Relaxed structures: RhCo2Ni

Films of RhCo2Ni with (11-20) faces were cut to different thicknesses. Each has the bulk's composition, and bare surfaces. The in-plane lattice was held at the bulk's, and all atoms relaxed.

RhCo2Ni (P3m1), spin-polarized, relaxed in PBEsol:
{"group": "P3m1", "cell": {"a": 2.554, "c": 8.089}, "sites": [["Co", "1b", "1/3", "2/3", 0.6135], ["Co", "1c", "2/3", "1/3", 0.3772], ["Ni", "1b", "1/3", "2/3", 0.1367], ["Rh", "1c", "2/3", "1/3", 0.8726]]}

The (11-20) surface of RhCo2Ni (P3m1), 3.8 Å film, spin-polarized, relaxed in PBEsol:
12
Lattice="8.0884 0 0 0 4.4228 0 0 0 15.556" pbc="T T F"
Rh 1.021 3.743 6.509
Co 3.105 0.638 6.637
Ni 7.007 0.672 6.649
Co 5.046 3.786 6.659
Rh 1.037 1.553 7.778
Co 5.025 1.562 7.778
Co 3.102 2.881 7.778
Ni 7.009 2.863 7.778
Co 3.105 0.638 8.919
Ni 7.007 0.672 8.907
Co 5.046 3.786 8.897
Rh 1.021 3.743 9.047

The (11-20) surface of RhCo2Ni (P3m1), 5.1 Å film, spin-polarized, relaxed in PBEsol:
16
Lattice="8.0884 0 0 0 4.4228 0 0 0 16.834" pbc="T T F"
Rh 1.038 3.71 6.415
Co 3.076 0.638 6.721
Ni 7.024 0.677 6.696
Co 5.049 3.81 6.747
Co 3.083 2.896 7.728
Ni 7.024 2.903 7.737
Rh 1.014 1.51 7.773
Co 5.046 1.549 7.751
Co 3.083 0.684 9.106
Ni 7.024 0.691 9.097
Rh 1.014 3.721 9.061
Co 5.046 3.76 9.083
Co 5.049 1.598 10.087
Co 3.076 2.85 10.113
Ni 7.024 2.888 10.138
Rh 1.038 1.498 10.419

The (11-20) surface of RhCo2Ni (P3m1), 6.4 Å film, spin-polarized, relaxed in PBEsol:
20
Lattice="8.0884 0 0 0 4.4228 0 0 0 18.1121" pbc="T T F"
Rh 1.03 3.715 6.457
Co 3.113 0.669 6.683
Ni 6.997 0.691 6.703
Co 5.05 3.754 6.718
Rh 1.027 1.515 7.712
Co 5.031 1.527 7.802
Co 3.107 2.917 7.781
Ni 7.01 2.9 7.79
Co 3.093 0.72 9.056
Ni 6.999 0.732 9.056
Rh 1.022 3.704 9.056
Co 5.038 3.699 9.056
Co 5.031 1.527 10.31
Co 3.107 2.917 10.331
Ni 7.01 2.9 10.322
Rh 1.027 1.515 10.4
Co 3.113 0.669 11.429
Ni 6.997 0.691 11.409
Co 5.05 3.754 11.394
Rh 1.03 3.715 11.655

The (11-20) surface of RhCo2Ni (P3m1), 7.7 Å film, spin-polarized, relaxed in PBEsol:
24
Lattice="8.0884 0 0 0 4.4228 0 0 0 19.3901" pbc="T T F"
Rh 1.024 3.71 6.434
Co 3.115 0.669 6.712
Ni 7.008 0.671 6.733
Co 5.054 3.751 6.74
Rh 1.036 1.518 7.728
Co 5.033 1.505 7.809
Co 3.114 2.927 7.77
Ni 6.998 2.887 7.806
Rh 1.023 3.713 9.001
Co 3.104 0.737 9.096
Ni 6.993 0.743 9.097
Co 5.028 3.704 9.087
Co 5.028 1.492 10.303
Co 3.104 2.948 10.294
Ni 6.993 2.955 10.293
Rh 1.023 1.502 10.389
Co 3.114 0.716 11.62
Ni 6.998 0.676 11.584
Co 5.033 3.717 11.581
Rh 1.036 3.73 11.662
Co 5.054 1.539 12.65
Co 3.115 2.88 12.679
Ni 7.008 2.883 12.657
Rh 1.024 1.499 12.957
